Relaxed structures: YN

In YN, every Y atom was replaced by B or La. Each began in the structure of YN, and the atoms and the lattice relaxed within its symmetry.

YN (P63/mmc), relaxed in r2SCAN (our DFT code):
{"group": "P6_3/mmc", "cell": {"a": 4.018, "c": 4.905}, "sites": [["N", "2d", "1/3", "2/3", 0.75], ["Y", "2c", "1/3", "2/3", 0.25]]}

YN (P63/mmc), relaxed in optB88-vdW (VASP):
{"group": "P6_3/mmc", "cell": {"a": 4.016, "c": 4.908}, "sites": [["N", "2d", "1/3", "2/3", 0.75], ["Y", "2c", "1/3", "2/3", 0.25]]}

YN (P63/mmc), relaxed in revPBE0 (VASP):
{"group": "P6_3/mmc", "cell": {"a": 4.021, "c": 4.899}, "sites": [["N", "2d", "1/3", "2/3", 0.75], ["Y", "2c", "1/3", "2/3", 0.25]]}

YN (P63/mmc), relaxed in HSE06 (our DFT code):
{"group": "P6_3/mmc", "cell": {"a": 4.009, "c": 4.886}, "sites": [["N", "2d", "1/3", "2/3", 0.75], ["Y", "2c", "1/3", "2/3", 0.25]]}

YN (P63/mmc), relaxed in LDA (CP2K):
{"group": "P6_3/mmc", "cell": {"a": 3.954, "c": 4.823}, "sites": [["N", "2d", "1/3", "2/3", 0.75], ["Y", "2c", "1/3", "2/3", 0.25]]}

LaN (P63/mmc), unstable to distortion according to a learned potential, relaxed in r2SCAN (our DFT code):
{"group": "P6_3/mmc", "cell": {"a": 4.298, "c": 5.381}, "sites": [["La", "2c", "1/3", "2/3", 0.25], ["N", "2d", "1/3", "2/3", 0.75]]}

LaN (P63/mmc), unstable to distortion according to a learned potential, relaxed in PBEsol (our DFT code):
{"group": "P6_3/mmc", "cell": {"a": 4.263, "c": 5.323}, "sites": [["La", "2c", "1/3", "2/3", 0.25], ["N", "2d", "1/3", "2/3", 0.75]]}

LaN (P63/mmc), unstable to distortion according to a learned potential, relaxed in optB88-vdW (VASP):
{"group": "P6_3/mmc", "cell": {"a": 4.297, "c": 5.371}, "sites": [["La", "2c", "1/3", "2/3", 0.25], ["N", "2d", "1/3", "2/3", 0.75]]}

LaN (P63/mmc), unstable to distortion according to a learned potential, relaxed in revPBE0 (VASP):
{"group": "P6_3/mmc", "cell": {"a": 4.297, "c": 5.379}, "sites": [["La", "2c", "1/3", "2/3", 0.25], ["N", "2d", "1/3", "2/3", 0.75]]}

LaN (P63/mmc), unstable to distortion according to a learned potential, relaxed in HSE06 (our DFT code):
{"group": "P6_3/mmc", "cell": {"a": 4.285, "c": 5.358}, "sites": [["La", "2c", "1/3", "2/3", 0.25], ["N", "2d", "1/3", "2/3", 0.75]]}

LaN (P63/mmc), unstable to distortion according to a learned potential, relaxed in LDA (CP2K):
{"group": "P6_3/mmc", "cell": {"a": 4.258, "c": 5.309}, "sites": [["La", "2c", "1/3", "2/3", 0.25], ["N", "2d", "1/3", "2/3", 0.75]]}

LaN (P63/mmc), held on the lattice of YN, relaxed in r2SCAN (our DFT code):
{"group": "P6_3/mmc", "cell": {"a": 4.019, "c": 4.905}, "sites": [["La", "2c", "1/3", "2/3", 0.25], ["N", "2d", "1/3", "2/3", 0.75]]}

LaN (P63/mmc), held on the lattice of YN, relaxed in PBEsol (our DFT code):
{"group": "P6_3/mmc", "cell": {"a": 3.989, "c": 4.865}, "sites": [["La", "2c", "1/3", "2/3", 0.25], ["N", "2d", "1/3", "2/3", 0.75]]}

LaN (P63/mmc), held on the lattice of YN, relaxed in optB88-vdW (VASP):
{"group": "P6_3/mmc", "cell": {"a": 4.016, "c": 4.908}, "sites": [["La", "2c", "1/3", "2/3", 0.25], ["N", "2d", "1/3", "2/3", 0.75]]}

LaN (P63/mmc), held on the lattice of YN, relaxed in HSE06 (our DFT code):
{"group": "P6_3/mmc", "cell": {"a": 4.009, "c": 4.887}, "sites": [["La", "2c", "1/3", "2/3", 0.25], ["N", "2d", "1/3", "2/3", 0.75]]}

LaN (P63/mmc), held on the lattice of YN, relaxed in LDA (CP2K):
{"group": "P6_3/mmc", "cell": {"a": 3.954, "c": 4.823}, "sites": [["La", "2c", "1/3", "2/3", 0.25], ["N", "2d", "1/3", "2/3", 0.75]]}
